Relaxed structures: SrPd2Bi2

One point defect at a time was put into SrPd2Bi2: Pd vacancy (9-fold site); Pd interstitial. The perfect cell has 30 atoms. Its lattice was held, and the atoms relaxed.

SrPd2Bi2 (P-1), relaxed in r2SCAN+D3(BJ):
{"group": "P-1", "cell": {"a": 4.769, "b": 4.893, "c": 10.734, "alpha": 91.72, "beta": 90.02, "gamma": 90.02}, "sites": [["Bi", "2i", 0.2495, 0.7483, 0.5032], ["Bi", "2i", 0.2528, 0.2936, 0.8797], ["Pd", "2i", 0.2469, 0.8101, 0.0003], ["Pd", "2i", 0.2507, 0.2531, 0.6292], ["Sr", "2i", 0.2489, 0.2382, 0.2383]]}

A neutral Pd vacancy (9-fold site) in SrPd2Bi2 (P-1), 30-atom cell, relaxed in r2SCAN+D3(BJ):
29
Lattice="4.8939 4.7703 0.0025 4.8911 -9.5377 0.0005 -4.5657 -0.0024 -10.7306" pbc="T T T"
Pd 1.329 -8.287 -10.717
Pd 1.291 -3.594 -10.716
Pd -0.606 -1.184 -10.724
Bi 3.793 -3.62 -9.496
Bi -1.092 1.244 -9.484
Bi -1.12 -3.572 -9.43
Sr 1.381 -5.96 -8.16
Sr 1.44 -1.197 -8.178
Sr 1.417 3.586 -8.237
Pd 3.823 -3.578 -6.792
Pd -1.037 1.195 -6.79
Pd 3.853 1.198 -6.73
Bi 1.379 -3.568 -5.367
Bi 6.272 -3.594 -5.439
Bi 1.386 1.193 -5.389
Bi 3.812 -5.96 -5.342
Bi -1.063 -1.181 -5.324
Bi 3.793 -1.199 -5.329
Pd 6.243 -5.955 -3.977
Pd 6.234 -1.222 -4.004
Pd 1.351 -1.18 -3.89
Sr 3.833 -8.33 -2.552
Sr 3.767 -3.558 -2.54
Sr 3.767 1.149 -2.516
Bi 6.38 -5.928 -1.289
Bi 6.369 -1.23 -1.314
Bi 1.373 -1.206 -1.18
Pd 3.962 -5.959 -0.01
Pd 5.865 1.127 0.003

A neutral Pd interstitial in SrPd2Bi2 (P-1), 30-atom cell, relaxed in r2SCAN:
31
Lattice="4.9324 4.8012 -0.0005 4.9284 -9.5982 -0.0036 -4.5938 -0.0036 -10.7856" pbc="T T T"
Pd -0.599 -5.969 -10.762
Pd 1.249 -3.6 -10.777
Pd -0.603 -1.186 -10.771
Pd 1.28 1.181 -10.674
Bi -1.147 -3.575 -9.46
Bi 3.764 -3.605 -9.5
Bi -1.186 1.208 -9.501
Sr 1.412 -6.007 -8.228
Sr 1.438 -1.221 -8.238
Sr 1.428 3.631 -8.233
Pd 3.893 -3.588 -6.802
Pd -1.051 1.208 -6.803
Pd 3.903 1.187 -6.768
Bi 1.434 -3.637 -5.479
Bi 6.33 -3.581 -5.474
Bi 1.406 1.188 -5.5
Bi 3.863 -5.994 -5.383
Bi -1.073 -1.195 -5.386
Bi 3.867 -1.211 -5.351
Pd 1.392 -6.008 -3.978
Pd 6.298 -5.913 -4.029
Pd 1.381 -1.318 -4.033
Pd 1.39 1.177 -2.802
Sr 3.854 -3.614 -2.569
Sr 4.22 1.204 -2.594
Sr 3.482 -8.403 -2.532
Bi 6.41 -6.055 -1.279
Bi 1.523 -1.201 -1.286
Bi 6.413 -1.184 -1.246
Pd 5.8 -8.43 -0.024
Pd 4.01 3.586 -0.002

A neutral Pd interstitial in SrPd2Bi2 (P-1), 30-atom cell, relaxed in PBEsol:
31
Lattice="4.8968 4.7509 -0.0062 4.8897 -9.4944 -0.0111 -4.5459 -0.0059 -10.6952" pbc="T T T"
Pd -0.56 -5.909 -10.676
Pd 1.233 -3.561 -10.7
Pd -0.558 -1.176 -10.683
Pd 1.26 1.172 -10.589
Bi 3.719 -3.569 -9.442
Bi -1.152 -3.539 -9.398
Bi -1.202 1.191 -9.441
Sr 1.4 -5.944 -8.161
Sr 1.428 -1.207 -8.171
Sr 1.416 3.589 -8.166
Pd 3.867 -3.548 -6.769
Pd -1.04 1.196 -6.767
Pd 3.874 1.172 -6.736
Bi 1.4 1.176 -5.463
Bi 1.426 -3.6 -5.449
Bi 6.29 -3.539 -5.448
Bi 3.844 -5.93 -5.339
Bi -1.058 -1.182 -5.338
Bi 3.843 -1.198 -5.306
Pd 6.264 -5.843 -3.99
Pd 1.379 -1.311 -3.988
Pd 1.392 -5.943 -3.937
Pd 1.39 1.163 -2.776
Sr 3.842 -3.575 -2.56
Sr 4.2 1.191 -2.583
Sr 3.466 -8.309 -2.519
Bi 6.393 -5.984 -1.264
Bi 1.542 -1.196 -1.265
Bi 6.396 -1.163 -1.233
Pd 5.731 -8.339 -0.035
Pd 4.003 3.546 -0.006

A neutral Pd interstitial in SrPd2Bi2 (P-1), 30-atom cell, relaxed in r2SCAN+D3(BJ):
31
Lattice="4.8939 4.7703 0.0025 4.8911 -9.5377 0.0005 -4.5657 -0.0024 -10.7306" pbc="T T T"
Pd -0.603 -5.934 -10.703
Pd 1.231 -3.574 -10.722
Pd -0.603 -1.176 -10.709
Pd 1.261 1.176 -10.616
Bi -1.15 -3.552 -9.407
Bi 3.72 -3.584 -9.444
Bi -1.194 1.202 -9.45
Sr 1.393 -5.968 -8.176
Sr 1.418 -1.212 -8.184
Sr 1.407 3.606 -8.181
Pd 3.861 -3.565 -6.77
Pd -1.047 1.197 -6.776
Pd -1.022 -3.59 -6.738
Bi 1.421 -3.615 -5.451
Bi 1.392 1.182 -5.476
Bi 3.831 -5.959 -5.352
Bi 6.278 -3.556 -5.443
Bi -1.069 -1.187 -5.353
Bi 3.833 -1.202 -5.319
Pd 6.244 -5.869 -3.993
Pd 1.366 -1.315 -4.002
Pd 6.273 -1.199 -3.947
Pd 1.379 1.169 -2.786
Sr 3.827 -3.591 -2.562
Sr 4.19 1.195 -2.58
Sr 3.454 -8.347 -2.525
Bi 6.366 -6.01 -1.266
Bi 1.52 -1.202 -1.277
Bi 6.37 -1.173 -1.239
Pd 5.757 -8.378 -0.016
Pd 3.979 3.564 -0.001
